Orthorhombic AuAlF4 from first principles

The starting structure is that of MnF2 (P4_2/mnm), with Mn replaced by equal parts of Au and Al in one ordered arrangement.

How was it computed?
Our DFT code relaxed the cell in r2SCAN+D3(BJ), with our DFT code's soft PAW datasets, plane waves to 500 eV, Gaussian smearing of 0.02 eV. That geometry also served for the hybrid HSE06@PBE (GPAW). A copy was also relaxed with PBE+D3(BJ) (our DFT code).

Computing times, on virtual CPUs of a shared Intel Xeon (Granite Rapids) server
Method | k-points | One run
r2SCAN+D3(BJ) (our DFT code) | 5×5×9 | 30 s on 1 CPU
r2SCAN+D3(BJ) (VASP) | 5×5×9 | not given
PBE+D3(BJ) (our DFT code) | 5×5×9 | 20 s on 1 CPU
r2SCAN (our DFT code) | 5×5×9 | 13 s on 1 CPU
HSE06@PBE (GPAW) | 3×3×5 | not given
One run is the wall time to compute the 6-atom cell from scratch, at fixed geometry with those k-points, plus any analysis of its bands, orbitals and charges, which differs between methods.

A machine-learned potential finds that this structure, once disturbed, distorts and gains at least 97 meV per atom. The HSE06@PBE k-mesh misses a band edge, which was reached by a step of 0.33 eV along the r2SCAN+D3(BJ) bands.

Where are the atoms?
data_AuAlF4
_symmetry_space_group_name_H-M 'Cmmm'
_symmetry_Int_Tables_number 65
_cell_length_a 7.491
_cell_length_b 7.899
_cell_length_c 2.803
_cell_angle_alpha 90
_cell_angle_beta 90
_cell_angle_gamma 90
loop_
_atom_site_label
_atom_site_fract_x
_atom_site_fract_y
_atom_site_fract_z
F1 0.235 0 0
F2 0 0.1512 0.5
Al1 0 0 0
Au1 0 0.5 0.5

What does the calculation predict?
Property | r2SCAN+D3(BJ) | HSE06@PBE | PBE+D3(BJ)
Band gap (eV) | 0.92 | 1.79 | 0.59
Formation energy (eV/atom) | −2.572 | n/a | −2.301
Volume per atom (Å³) | 13.82 | n/a | 14.41
Harmonic-mean electron mass (m_e) | 0.806 | n/a | 0.781

In r2SCAN+D3(BJ) the gap is indirect; the valence edge is mainly Au d.

What is known of its stability?
At 0 K, PBE+D3(BJ) finds it unstable, with imaginary vibration at the zone centre (down to 52i cm⁻¹).